Computed properties of RbCd4P2As (R-3m)

The starting structure is a calculated one from the Open Quantum Materials Database.

VASP relaxed the cell in r2SCAN, with PBE PAW potentials (P, As, Rb_sv, Cd), a 450 eV cutoff, Gaussian smearing of 0.1 eV. That geometry also served for the hybrid HSE06 (VASP). A copy was also relaxed with PBEsol (Quantum ESPRESSO) and the machine-learned potential PET-OMat-S.

Computing times, on virtual CPUs of a shared Intel Xeon server
Method | k-points | One run
r2SCAN (VASP) | 10×10×10 | not given
PBEsol (Quantum ESPRESSO) | 10×10×10 | 7.9 min on 16 CPUs
r2SCAN+rVV10 (VASP) | 10×10×10 | not given
mBEEF (VASP) | 10×10×10 | not given
HSE06 (VASP) | 6×6×6 | not given
PET-OMat-S | n/a | under 1 s on 1 CPU
One run is the wall time to compute the 8-atom cell from scratch, at fixed geometry with those k-points, plus any analysis of its bands, orbitals and charges, which differs between methods.

The formation energy's elemental references include orthorhombic P.

{"space_group": "R-3m (No. 166, hexagonal axes)", "abc_angstrom": [4.409, 4.409, 37.147], "angles": [90, 90, 120], "sites": [["P", "6c", 0, 0, 0.2683], ["As", "3b", 0, 0, 0.5], ["Rb", "3a", 0, 0, 0], ["Cd", "6c", 0, 0, 0.1988], ["Cd", "6c", 0, 0, 0.4103]]}

Property | Method and value
Band gap (eV) | r2SCAN gives 0.27, HSE06 gives 0.53, PBEsol gives 0.00
Formation energy (eV/atom) | r2SCAN gives −0.313, PBEsol gives −0.203, PET-OMat-S gives −0.201
Volume per atom (Å³) | r2SCAN gives 26.06, PBEsol gives 25.18, PET-OMat-S gives 26.87
Bulk modulus (GPa) | PET-OMat-S gives 36

The r2SCAN gap is so narrow that the bands may be crossed or inverted.

At 0 K, PET-OMat-S finds no imaginary vibration in a supercell of 32 atoms.